Relaxed structures: La3Cu4Zn7

One point defect at a time was put into La3Cu4Zn7: La-on-Cu antisite (9-fold site); Zn-on-Cu antisite (5-fold site); La vacancy (site 1 of 2). The perfect cell has 28 atoms. Its lattice was held, and the atoms relaxed.

La3Cu4Zn7 (C2/m), relaxed in r2SCAN:
{"group": "C2/m", "cell": {"a": 15.658, "b": 4.373, "c": 8.902, "beta": 122.85}, "sites": [["Cu", "4i", 0.1246, 0, 0.8375], ["Cu", "4i", 0.1608, 0.5, 0.3007], ["La", "2a", 0, 0, 0], ["La", "4i", 0.2017, 0.5, 0.7019], ["Zn", "2c", 0, 0, 0.5], ["Zn", "4i", 0.001, 0.5, 0.304], ["Zn", "4i", 0.1364, 0, 0.4178], ["Zn", "4i", 0.166, 0.5, 0.0154]]}

La3Cu4Zn7 (started in C2/m), relaxed in PBEsol (doubtful: it relaxed to a cell whose proportions differ from the given one's by over 8%):
{"group": "P-1", "cell": {"a": 4.339, "b": 8.029, "c": 8.24, "alpha": 105.67, "beta": 105.27, "gamma": 105.68}, "sites": [["Cu", "2i", 0.2869, 0.4127, 0.1611], ["Cu", "2i", 0.3608, 0.0226, 0.6988], ["La", "1a", 0, 0, 0], ["La", "2i", 0.0006, 0.2987, 0.7022], ["Zn", "1h", 0.5, 0.5, 0.5], ["Zn", "2i", 0.1978, 0.6987, 0.6968], ["Zn", "2i", 0.2817, 0.1436, 0.4195], ["Zn", "2i", 0.3497, 0.6829, 0.0169]]}

A neutral La-on-Cu antisite (9-fold site) in La3Cu4Zn7 (C2/m), 28-atom cell, relaxed in r2SCAN:
28
Lattice="7.8289 -2.1864 -0.0035 3.0028 2.1864 7.4768 0 -8.7458 0" pbc="T T T"
La 7.672 -6.586 0.113
Zn 2.184 -2.191 0.221
La 7.68 -2.144 0.245
Zn 2.5 -6.614 0.284
Cu 4.571 -2.186 0.581
Cu 4.969 -6.528 1.139
Zn 6.522 -8.53 2.277
Cu 1.164 -6.551 2.331
Zn 6.475 -4.583 2.289
La 3.361 -4.322 2.328
Cu 1.102 -2.178 2.355
La 3.415 -0.042 2.361
Zn 5.714 -2.182 2.762
Zn 8.181 -6.538 3.192
Zn 8.257 -2.201 3.335
Zn 5.524 -6.567 3.654
Zn 2.711 -6.557 4.34
Zn 2.649 -2.155 4.382
La 7.637 -8.665 5.181
Cu 9.86 -6.54 5.311
La 7.544 -4.445 5.293
Zn 4.437 -5.036 5.397
Cu 9.824 -2.174 5.357
Zn 4.393 0.633 5.354
La 5.461 -2.191 5.625
Cu 5.935 -6.642 6.699
Zn 8.337 -2.214 7.347
Zn 8.39 -6.511 7.394

A neutral La-on-Cu antisite (9-fold site) in La3Cu4Zn7 (C2/m), 28-atom cell, relaxed in PBEsol (doubtful: it relaxed to a cell whose proportions differ from the given one's by over 8%):
28
Lattice="7.7307 -2.1697 -0.0252 2.9444 2.1697 7.3842 0 -8.6789 0" pbc="T T T"
La 7.626 -6.55 0.079
Zn 2.465 -6.601 0.247
Zn 2.131 -2.118 0.234
La 7.561 -2.092 0.188
Cu 4.522 -2.198 0.58
Cu 4.926 -6.482 1.143
Zn 6.384 -8.476 2.235
Cu 1.115 -6.515 2.29
Zn 6.4 -4.51 2.273
La 3.282 -4.317 2.27
La 3.291 -0.024 2.279
Cu 1.133 -2.162 2.413
Zn 5.479 -2.152 2.817
Zn 8.02 -6.5 3.115
Zn 8.013 -2.18 3.231
Zn 5.408 -6.519 3.677
Zn 2.718 -6.507 4.29
Zn 2.874 -2.142 4.348
La 7.552 -8.587 5.102
Cu 9.687 -6.478 5.18
La 7.526 -4.428 5.213
Cu 9.605 -2.174 5.195
Zn 4.267 0.441 5.249
Zn 4.359 -4.817 5.268
La 5.593 -2.155 5.686
Cu 5.773 -6.589 6.448
Zn 8.223 -6.467 7.282
Zn 8.306 -2.206 7.284

A neutral Zn-on-Cu antisite (5-fold site) in La3Cu4Zn7 (C2/m), 28-atom cell, relaxed in r2SCAN:
28
Lattice="7.8289 -2.1864 -0.0035 3.0028 2.1864 7.4768 0 -8.7458 0" pbc="T T T"
La 7.836 -10.891 0.03
La 0.018 -4.411 0.014
Zn 2.536 -6.558 0.118
Zn 2.503 -2.187 0.111
Cu 5.096 -6.559 1.201
Cu 5.088 -2.189 1.194
La 3.239 -4.372 2.225
Cu 1.068 -2.189 2.244
La 3.23 -0.002 2.226
Zn 6.366 -8.746 2.282
Cu 1.066 -6.556 2.253
Zn 6.381 -4.371 2.26
Zn 7.954 -6.557 3.121
Zn 7.936 -2.188 3.135
Zn 5.413 -6.562 3.728
Zn 5.406 -2.184 3.729
Zn 2.884 -2.215 4.348
Zn 2.895 -6.532 4.359
La 7.592 -8.724 5.246
Cu 9.759 -6.558 5.231
Zn 4.451 -4.373 5.201
La 7.578 -4.393 5.235
Zn 9.769 -2.188 5.231
Zn 4.502 -0.001 5.182
Cu 5.723 -6.558 6.263
Cu 5.753 -2.186 6.256
Zn 8.304 -6.556 7.362
Zn 8.296 -2.192 7.367

A neutral Zn-on-Cu antisite (5-fold site) in La3Cu4Zn7 (C2/m), 28-atom cell, relaxed in PBEsol (doubtful: it relaxed to a cell whose proportions differ from the given one's by over 8%):
28
Lattice="7.7307 -2.1697 -0.0252 2.9444 2.1697 7.3842 0 -8.6789 0" pbc="T T T"
La 7.738 -10.809 0.001
La 0.017 -4.376 0.016
Zn 2.513 -6.508 0.121
Zn 2.483 -2.17 0.114
Cu 5.017 -6.509 1.167
Cu 5.009 -2.171 1.157
Zn 6.284 -8.68 2.227
Cu 1.062 -6.508 2.231
La 3.194 -4.339 2.191
Zn 6.298 -4.338 2.206
Cu 1.063 -2.171 2.224
La 3.183 -0.003 2.195
Zn 7.861 -6.507 3.076
Zn 7.835 -2.171 3.082
Zn 5.337 -6.511 3.672
Zn 5.327 -2.168 3.672
Zn 2.833 -6.482 4.287
Zn 2.823 -2.199 4.281
Cu 9.607 -6.507 5.142
Zn 4.377 -4.338 5.139
Zn 9.624 -2.172 5.145
Zn 4.429 -0.002 5.12
La 7.482 -8.659 5.164
La 7.467 -4.357 5.153
Cu 5.648 -6.508 6.186
Cu 5.673 -2.17 6.179
Zn 8.166 -6.505 7.244
Zn 8.158 -2.175 7.249

A neutral La vacancy (site 1 of 2) in La3Cu4Zn7 (C2/m), 28-atom cell, relaxed in r2SCAN:
{"group": "P-1", "cell": {"a": 8.128, "b": 8.349, "c": 8.746, "alpha": 105.18, "beta": 105.6, "gamma": 106.0}, "sites": [["Cu", "2i", 0.0104, 0.7297, 0.1881], ["Cu", "2i", 0.0278, 0.7016, 0.6787], ["Cu", "2i", 0.4025, 0.1673, 0.141], ["Cu", "2i", 0.4158, 0.1594, 0.6475], ["La", "1b", 0, 0, 0.5], ["La", "2i", 0.2722, 0.6852, 0.9997], ["La", "2i", 0.2938, 0.6864, 0.4861], ["Zn", "2i", 0.1408, 0.4154, 0.6397], ["Zn", "2i", 0.1518, 0.3229, 0.121], ["Zn", "2i", 0.2962, 0.2909, 0.4069], ["Zn", "2i", 0.318, 0.2969, 0.8997], ["Zn", "2i", 0.3253, 0.9853, 0.3275], ["Zn", "2i", 0.3427, 0.9782, 0.8302], ["Zn", "2i", 0.4894, 0.4951, 0.7497]]}

A neutral La vacancy (site 1 of 2) in La3Cu4Zn7 (C2/m), 28-atom cell, relaxed in PBEsol (doubtful: it relaxed to a cell whose proportions differ from the given one's by over 8%):
{"group": "P-1", "cell": {"a": 8.029, "b": 8.24, "c": 8.679, "alpha": 105.27, "beta": 105.68, "gamma": 105.67}, "sites": [["Cu", "2i", 0.0143, 0.7216, 0.1883], ["Cu", "2i", 0.0301, 0.7, 0.679], ["Cu", "2i", 0.3994, 0.1656, 0.14], ["Cu", "2i", 0.4137, 0.1577, 0.646], ["La", "1b", 0, 0, 0.5], ["La", "2i", 0.277, 0.6869, 0.0008], ["La", "2i", 0.2964, 0.688, 0.4875], ["Zn", "2i", 0.14, 0.4179, 0.6393], ["Zn", "2i", 0.1481, 0.3307, 0.1213], ["Zn", "2i", 0.2942, 0.2908, 0.4053], ["Zn", "2i", 0.3136, 0.2959, 0.8979], ["Zn", "2i", 0.3244, 0.9834, 0.3267], ["Zn", "2i", 0.3403, 0.9764, 0.8297], ["Zn", "2i", 0.4909, 0.4956, 0.7496]]}
